Relaxed structures: InSbSe3

In InSbSe3, every Se atom was replaced by S or Te. Each began in the structure of InSbSe3, and the atoms and the lattice relaxed within its symmetry.

InSbSe3 (Cmc21), relaxed in rev-vdW-DF2 (VASP):
{"group": "Cmc2_1", "cell": {"a": 3.995, "b": 19.654, "c": 6.857}, "sites": [["In", "4a", 0, 0.1557, 0.9961], ["Sb", "4a", 0, 0.3511, 0.9925], ["Se", "4a", 0, 0.0725, 0.3271], ["Se", "4a", 0, 0.2538, 0.6477], ["Se", "4a", 0, 0.4205, 0.3355]]}

InSbS3 (Cmc21), relaxed in rev-vdW-DF2 (VASP):
{"group": "Cmc2_1", "cell": {"a": 3.814, "b": 18.912, "c": 6.625}, "sites": [["In", "4a", 0, 0.1547, 0.9998], ["S", "4a", 0, 0.0747, 0.329], ["S", "4a", 0, 0.2564, 0.6426], ["S", "4a", 0, 0.4177, 0.334], ["Sb", "4a", 0, 0.351, 0.9932]]}

InSbTe3 (Cmc21), unstable to distortion according to a learned potential, relaxed in HSE06+D3 (VASP):
{"group": "Cmc2_1", "cell": {"a": 4.238, "b": 21.158, "c": 7.231}, "sites": [["In", "4a", 0, 0.1588, 0.9937], ["Sb", "4a", 0, 0.3476, 0.993], ["Te", "4a", 0, 0.0769, 0.3284], ["Te", "4a", 0, 0.2522, 0.6502], ["Te", "4a", 0, 0.4178, 0.3334]]}

InSbTe3 (Cmc21), unstable to distortion according to a learned potential, relaxed in rev-vdW-DF2 (VASP):
{"group": "Cmc2_1", "cell": {"a": 4.313, "b": 20.86, "c": 7.246}, "sites": [["In", "4a", 0, 0.1555, 0.9911], ["Sb", "4a", 0, 0.3495, 0.993], ["Te", "4a", 0, 0.0717, 0.3293], ["Te", "4a", 0, 0.2519, 0.6504], ["Te", "4a", 0, 0.4241, 0.335]]}

InSbS3 (Cmc21), held on the lattice of InSbSe3, relaxed in HSE06+D3 (VASP):
{"group": "Cmc2_1", "cell": {"a": 3.93, "b": 19.951, "c": 6.841}, "sites": [["In", "4a", 0, 0.1565, 0.4922], ["S", "4a", 0, 0.0907, 0.1609], ["S", "4a", 0, 0.2608, 0.8693], ["S", "4a", 0, 0.4032, 0.1733], ["Sb", "4a", 0, 0.3413, 0.5055]]}

InSbS3 (Cmc21), held on the lattice of InSbSe3, relaxed in rev-vdW-DF2 (VASP):
{"group": "Cmc2_1", "cell": {"a": 3.995, "b": 19.654, "c": 6.857}, "sites": [["In", "4a", 0, 0.1559, 0.4976], ["S", "4a", 0, 0.0862, 0.1668], ["S", "4a", 0, 0.2574, 0.8607], ["S", "4a", 0, 0.4077, 0.1689], ["Sb", "4a", 0, 0.3441, 0.5072]]}
